Rb2Co2Nb4O13 (C2/m)

The starting structure is that of K2Fe2Nb4O13 (C2/m), with Fe replaced by Co, and K replaced by Rb.

VASP relaxed the atoms and the lattice in PBE+U, with PBE PAW potentials (O, Co, Rb_sv, Nb_pv), a 520 eV cutoff, Gaussian smearing of 0.05 eV, U = 3.32 eV on Co d and 6×6×3 k-points along the computed cell's own vectors. r2SCAN was run once at that geometry, with no U, from the same starting spins. The spins are collinear and spin–orbit coupling is left out, so no moment has an orbital part. An atom's moment is the part within a sphere round it, so the atoms' moments needn't add up to the cell's. In a test, such moments on V to Ni lay typically 0.2 to 0.4 μB from measured ordered moments. In a test, a search of spin orders like the one below ended with antiparallel spins for three in four known antiferromagnets, and with parallel ones for seven in eight ferromagnets.

Computing times, on virtual CPUs of a shared Intel Xeon server
Method | k-points | Work | Runs | Total CPU time
PBE+U (VASP) | 6×6×3 | 1 cell of 21 atoms, relaxed | 4 | 3.7 h
r2SCAN (VASP) | 6×6×3 | 1 cell of 21 atoms, fixed geometry | 1 | 1.8 h
A total includes any relaxation, mostly from another method's geometry, and further runs for band edges, spin states, other properties or references, whose cells and meshes can differ.

The PBE+U formation energy is against the pure elements, each relaxed by the same method but with no U on Co. It includes the fitted corrections of Wang et al. (2021) that the Materials Project uses: −0.687 eV for each O and −1.638 eV for each Co. In a test on known compounds, such values lay typically 0.05 eV per atom from measured enthalpies, and over 0.18 in one case of ten. It doesn't show whether the crystal is stable against other compounds.

The crystal is monoclinic (C2/m). Its 21-atom cell in fractional coordinates:
a, b, c = 3.936, 8.532, 9.641 Å; α, β, γ = 99.12°, 90°, 103.34°
O 0.6235 0.2469 0.6097
O 0.3765 0.7531 0.3903
O 0 0 0.5
O 0.7017 0.4034 0.9343
O 0.2983 0.5966 0.0657
O 0.1656 0.3312 0.4201
O 0.8344 0.6688 0.5799
O 0.0717 0.1433 0.8033
O 0.7754 0.5508 0.263
O 0.2246 0.4492 0.737
O 0.9283 0.8567 0.1967
O 0.1345 0.269 0.107
O 0.8655 0.731 0.893
Co 0.7666 0.5333 0.7334
Co 0.2334 0.4667 0.2666
Rb 0.5503 0.1006 0.2497
Rb 0.4497 0.8994 0.7503
Nb 0.8338 0.6676 0.069
Nb 0.881 0.7619 0.4201
Nb 0.1662 0.3324 0.931
Nb 0.119 0.2381 0.5799

Spin moments in μB, in the same order of atoms:
PBE+U: 0.02 0.02 0.00 0.02 0.02 0.03 0.03 0.01 0.06 0.06 0.01 0.03 0.03 2.73 2.73 0.00 0.00 0.02 0.02 0.02 0.02
r2SCAN: 0.03 0.03 0.00 0.03 0.03 0.04 0.04 0.01 0.08 0.08 0.01 0.04 0.04 2.69 2.69 0.00 0.00 0.01 0.01 0.01 0.01

Net spin moment of the 21-atom cell: PBE+U gives 6.00 μB, r2SCAN gives 6.00 μB
Formation energy: PBE+U gives −2.632 eV/atom
Volume: PBE+U gives 14.80 Å³ per atom

In PBE+U the state given has parallel spins, and a gap at the computed k-points. Its spins started with sizes of 4 μB on Co and 0.6 μB on Nb. The crystal was first relaxed from a start with parallel spins, and one other pattern of signs was then tried at that geometry. The first state is the one given. The other had antiparallel spins that cancel, and lay within 1 meV per atom of Co of it, above or below. So small a difference leaves the true order open. The relaxation kept the symmetry of the atoms and their starting spins. Any distortions of under 0.02 Å were then averaged out.